Relaxed structures: XeF2

A uniaxial stress strained XeF2 along [001]. Positive strain is tensile. The atoms and the rest of the lattice relaxed, so that the only stress is the imposed one.

XeF2 (I4/mmm), relaxed in HSE06+D3 (VASP):
{"group": "I4/mmm", "cell": {"a": 4.392, "c": 7.156}, "sites": [["F", "4e", 0, 0, 0.2788], ["Xe", "2a", 0, 0, 0]]}

XeF2 (I4/mmm), relaxed in rVV10 (our DFT code):
{"group": "I4/mmm", "cell": {"a": 4.179, "c": 7.065}, "sites": [["F", "4e", 0, 0, 0.2915], ["Xe", "2a", 0, 0, 0]]}

XeF2 (I4/mmm), relaxed in r2SCAN+D3(BJ) (our DFT code):
{"group": "I4/mmm", "cell": {"a": 4.214, "c": 7.057}, "sites": [["F", "4e", 0, 0, 0.2852], ["Xe", "2a", 0, 0, 0]]}

XeF2 (I4/mmm), relaxed in LDA (VASP):
{"group": "I4/mmm", "cell": {"a": 4.002, "c": 6.895}, "sites": [["F", "4e", 0, 0, 0.2922], ["Xe", "2a", 0, 0, 0]]}

XeF2 (I4/mmm), -1.5% uniaxial strain along [001], relaxed in HSE06+D3 (VASP):
{"group": "I4/mmm", "cell": {"a": 4.406, "c": 7.043}, "sites": [["F", "4e", 0, 0, 0.2832], ["Xe", "2a", 0, 0, 0]]}

XeF2 (I4/mmm), -1.5% uniaxial strain along [001], relaxed in rVV10 (our DFT code):
{"group": "I4/mmm", "cell": {"a": 4.2, "c": 6.959}, "sites": [["F", "4e", 0, 0, 0.2957], ["Xe", "2a", 0, 0, 0]]}

XeF2 (I4/mmm), -1.5% uniaxial strain along [001], relaxed in r2SCAN+D3(BJ) (our DFT code):
{"group": "I4/mmm", "cell": {"a": 4.233, "c": 6.954}, "sites": [["F", "4e", 0, 0, 0.2893], ["Xe", "2a", 0, 0, 0]]}

XeF2 (I4/mmm), -1.5% uniaxial strain along [001], relaxed in LDA (VASP):
{"group": "I4/mmm", "cell": {"a": 4.024, "c": 6.792}, "sites": [["F", "4e", 0, 0, 0.2964], ["Xe", "2a", 0, 0, 0]]}

XeF2 (I4/mmm), -0.75% uniaxial strain along [001], relaxed in HSE06+D3 (VASP):
{"group": "I4/mmm", "cell": {"a": 4.399, "c": 7.097}, "sites": [["F", "4e", 0, 0, 0.2811], ["Xe", "2a", 0, 0, 0]]}

XeF2 (I4/mmm), -0.75% uniaxial strain along [001], relaxed in rVV10 (our DFT code):
{"group": "I4/mmm", "cell": {"a": 4.189, "c": 7.012}, "sites": [["F", "4e", 0, 0, 0.2936], ["Xe", "2a", 0, 0, 0]]}

XeF2 (I4/mmm), -0.75% uniaxial strain along [001], relaxed in r2SCAN+D3(BJ) (our DFT code):
{"group": "I4/mmm", "cell": {"a": 4.222, "c": 7.007}, "sites": [["F", "4e", 0, 0, 0.2872], ["Xe", "2a", 0, 0, 0]]}

XeF2 (I4/mmm), -0.75% uniaxial strain along [001], relaxed in LDA (VASP):
{"group": "I4/mmm", "cell": {"a": 4.012, "c": 6.844}, "sites": [["F", "4e", 0, 0, 0.2943], ["Xe", "2a", 0, 0, 0]]}

XeF2 (I4/mmm), +0.75% uniaxial strain along [001], relaxed in HSE06+D3 (VASP):
{"group": "I4/mmm", "cell": {"a": 4.388, "c": 7.204}, "sites": [["F", "4e", 0, 0, 0.277], ["Xe", "2a", 0, 0, 0]]}

XeF2 (I4/mmm), +0.75% uniaxial strain along [001], relaxed in rVV10 (our DFT code):
{"group": "I4/mmm", "cell": {"a": 4.169, "c": 7.118}, "sites": [["F", "4e", 0, 0, 0.2894], ["Xe", "2a", 0, 0, 0]]}

XeF2 (I4/mmm), +0.75% uniaxial strain along [001], relaxed in r2SCAN+D3(BJ) (our DFT code):
{"group": "I4/mmm", "cell": {"a": 4.204, "c": 7.113}, "sites": [["F", "4e", 0, 0, 0.283], ["Xe", "2a", 0, 0, 0]]}

XeF2 (I4/mmm), +0.75% uniaxial strain along [001], relaxed in LDA (VASP):
{"group": "I4/mmm", "cell": {"a": 3.992, "c": 6.947}, "sites": [["F", "4e", 0, 0, 0.2901], ["Xe", "2a", 0, 0, 0]]}

XeF2 (I4/mmm), +1.5% uniaxial strain along [001], relaxed in HSE06+D3 (VASP):
{"group": "I4/mmm", "cell": {"a": 4.379, "c": 7.258}, "sites": [["F", "4e", 0, 0, 0.2749], ["Xe", "2a", 0, 0, 0]]}

XeF2 (I4/mmm), +1.5% uniaxial strain along [001], relaxed in rVV10 (our DFT code):
{"group": "I4/mmm", "cell": {"a": 4.161, "c": 7.171}, "sites": [["F", "4e", 0, 0, 0.2873], ["Xe", "2a", 0, 0, 0]]}

XeF2 (I4/mmm), +1.5% uniaxial strain along [001], relaxed in r2SCAN+D3(BJ) (our DFT code):
{"group": "I4/mmm", "cell": {"a": 4.196, "c": 7.166}, "sites": [["F", "4e", 0, 0, 0.281], ["Xe", "2a", 0, 0, 0]]}

XeF2 (I4/mmm), +1.5% uniaxial strain along [001], relaxed in LDA (VASP):
{"group": "I4/mmm", "cell": {"a": 3.982, "c": 6.999}, "sites": [["F", "4e", 0, 0, 0.288], ["Xe", "2a", 0, 0, 0]]}

XeF2 (I4/mmm), +1.5% uniaxial strain along [001], other dimensions held, relaxed in HSE06+D3 (VASP):
{"group": "I4/mmm", "cell": {"a": 4.394, "c": 7.258}, "sites": [["F", "4e", 0, 0, 0.2749], ["Xe", "2a", 0, 0, 0]]}

XeF2 (I4/mmm), +1.5% uniaxial strain along [001], other dimensions held, relaxed in rVV10 (our DFT code):
{"group": "I4/mmm", "cell": {"a": 4.179, "c": 7.171}, "sites": [["F", "4e", 0, 0, 0.2873], ["Xe", "2a", 0, 0, 0]]}

XeF2 (I4/mmm), +1.5% uniaxial strain along [001], other dimensions held, relaxed in r2SCAN+D3(BJ) (our DFT code):
{"group": "I4/mmm", "cell": {"a": 4.213, "c": 7.166}, "sites": [["F", "4e", 0, 0, 0.281], ["Xe", "2a", 0, 0, 0]]}

XeF2 (I4/mmm), +1.5% uniaxial strain along [001], other dimensions held, relaxed in LDA (VASP):
{"group": "I4/mmm", "cell": {"a": 4.002, "c": 6.999}, "sites": [["F", "4e", 0, 0, 0.288], ["Xe", "2a", 0, 0, 0]]}
